Relaxed structures: Cu2HgI4

In Cu2HgI4, every Hg atom was replaced by Zn or Cd. Each began in the structure of Cu2HgI4, and the atoms and the lattice relaxed within its symmetry.

Cu2HgI4 (I-42m), relaxed in LDA (Quantum ESPRESSO):
{"group": "I-42m", "cell": {"a": 5.888, "c": 12.093}, "sites": [["Cu", "4d", 0, 0.5, 0.25], ["Hg", "2a", 0, 0, 0], ["I", "8i", 0.2233, 0.2233, 0.6305]]}

Cu2HgI4 (I-42m), relaxed in rMS-RPBEl (VASP):
{"group": "I-42m", "cell": {"a": 6.202, "c": 12.969}, "sites": [["Cu", "4d", 0, 0.5, 0.25], ["Hg", "2a", 0, 0, 0], ["I", "8i", 0.2444, 0.2444, 0.6385]]}

Cu2ZnI4 (I-42m), relaxed in LDA (CP2K):
{"group": "I-42m", "cell": {"a": 5.941, "c": 11.656}, "sites": [["Cu", "4d", 0, 0.5, 0.25], ["I", "8i", 0.2409, 0.2409, 0.6227], ["Zn", "2a", 0, 0, 0]]}

Cu2CdI4 (I-42m), relaxed in LDA (Quantum ESPRESSO):
{"group": "I-42m", "cell": {"a": 5.908, "c": 11.967}, "sites": [["Cd", "2a", 0, 0, 0], ["Cu", "4d", 0, 0.5, 0.25], ["I", "8i", 0.226, 0.226, 0.6292]]}

Cu2CdI4 (I-42m), relaxed in rMS-RPBEl (VASP):
{"group": "I-42m", "cell": {"a": 6.227, "c": 12.814}, "sites": [["Cd", "2a", 0, 0, 0], ["Cu", "4d", 0, 0.5, 0.25], ["I", "8i", 0.245, 0.245, 0.6367]]}
